LaGa6Zn (P4/mmm)

This crystal was built from LaGa6Al (P4/mmm) by replacing Al by Zn.

How was it computed?
The DFT code relaxed the cell in r2SCAN, with the DFT code's soft PAW datasets, plane waves to 500 eV, Gaussian smearing of 0.1 eV. A copy was also relaxed with the hybrid HSE06 and PBEsol.

Computing times, on virtual CPUs of a shared AMD EPYC server
Method | k-points | One run
r2SCAN | 8×8×5 | 46 s on 1 CPU
PBEsol | 8×8×5 | 66 s on 1 CPU
r2SCAN+SOC | 8×8×5 | 52 s on 2 CPUs
HISS | 7×7×4 | 53 s on 4 CPUs
HSE06 | 7×7×4 | 52 s on 4 CPUs
One run is the wall time to compute the 8-atom cell from scratch, at fixed geometry with those k-points, plus any analysis of its bands, orbitals and charges, which differs between methods.

The resistivity is only the part that phonons cause in a perfect, ordered crystal, by the Boltzmann equation with harmonic phonons and no thermal expansion. In tests, half of 74 compounds measured 1.1 to 2 times r2SCAN's value, or 1.2 to 2.1 times PBEsol's, in part from their defects. A quarter measured more, carbides often several times as much, and a few about a third less than was computed. The mean over directions is the inverse of the mean conductivity, and is near a polycrystal's value. HSE06 tends to make a metal's bands too wide and its moments too large, so a GGA is often nearer to measurement.

Where are the atoms?
data_LaGa6Zn
_symmetry_space_group_name_H-M 'P4/mmm'
_symmetry_Int_Tables_number 123
_cell_length_a 4.551
_cell_length_b 4.551
_cell_length_c 7.495
_cell_angle_alpha 90
_cell_angle_beta 90
_cell_angle_gamma 90
loop_
_atom_site_label
_atom_site_fract_x
_atom_site_fract_y
_atom_site_fract_z
Zn1 0 0 0.5
Ga1 0.5 0.5 0.1629
Ga2 0 0.5 0.3271
La1 0 0 0

What does the calculation predict?
Formation energy (eV/atom): r2SCAN gives −0.370, HSE06 gives −0.361, PBEsol gives −0.349
Volume per atom (Å³): r2SCAN gives 19.41, HSE06 gives 19.75, PBEsol gives 19.00
Resistivity from phonons at 300 K (mean over directions), in μΩ cm: r2SCAN gives 16.7, PBEsol gives 15.5
Bulk modulus (GPa): PBEsol gives 74

It has no band gap in r2SCAN. It has none in HISS or HSE06 either.

What is known of its stability?
At 0 K, r2SCAN finds no imaginary vibration in a supercell of 144 atoms.